Relaxed structures: NbC

The amount of N in NbC was varied, by putting it in place of one C atom in cells of 32, 16 and 8 atoms. In each cell the atoms and the lattice relaxed.

NbC (Fm-3m), relaxed in LAK (VASP):
{"group": "Fm-3m", "cell": {"a": 4.541}, "sites": [["C", "4b", 0, 0, 0.5], ["Nb", "4a", 0, 0, 0]]}

N substituting for C in NbC (Fm-3m), 6.25% N, relaxed in PBEsol (VASP):
{"group": "Im-3m", "cell": {"a": 8.891}, "sites": [["C", "6b", 0, 0, 0.5], ["C", "24h", 0, 0.2494, 0.2494], ["N", "2a", 0, 0, 0], ["Nb", "8c", 0.25, 0.25, 0.25], ["Nb", "12d", 0, 0.25, 0.5], ["Nb", "12e", 0, 0, 0.2568]]}

N substituting for C in NbC (Fm-3m), 12.5% N, relaxed in PBEsol (VASP):
{"group": "Fm-3m", "cell": {"a": 8.887}, "sites": [["C", "4a", 0, 0, 0], ["C", "24d", 0, 0.25, 0.25], ["N", "4b", 0, 0, 0.5], ["Nb", "8c", 0.25, 0.25, 0.25], ["Nb", "24e", 0, 0, 0.2428]]}

N substituting for C in NbC (Fm-3m), 25% N, relaxed in PBEsol (VASP):
{"group": "Pm-3m", "cell": {"a": 4.43}, "sites": [["C", "3d", 0, 0, 0.5], ["N", "1b", 0.5, 0.5, 0.5], ["Nb", "1a", 0, 0, 0], ["Nb", "3c", 0, 0.5, 0.5]]}

N substituting for C in NbC (Fm-3m), 25% N, relaxed in LDA (Quantum ESPRESSO):
{"group": "Pm-3m", "cell": {"a": 4.41}, "sites": [["C", "3d", 0, 0, 0.5], ["N", "1b", 0.5, 0.5, 0.5], ["Nb", "1a", 0, 0, 0], ["Nb", "3c", 0, 0.5, 0.5]]}

N substituting for C in NbC (Fm-3m), 25% N, relaxed in LAK (VASP):
{"group": "Pm-3m", "cell": {"a": 4.529}, "sites": [["C", "3d", 0, 0, 0.5], ["N", "1b", 0.5, 0.5, 0.5], ["Nb", "1a", 0, 0, 0], ["Nb", "3c", 0, 0.5, 0.5]]}
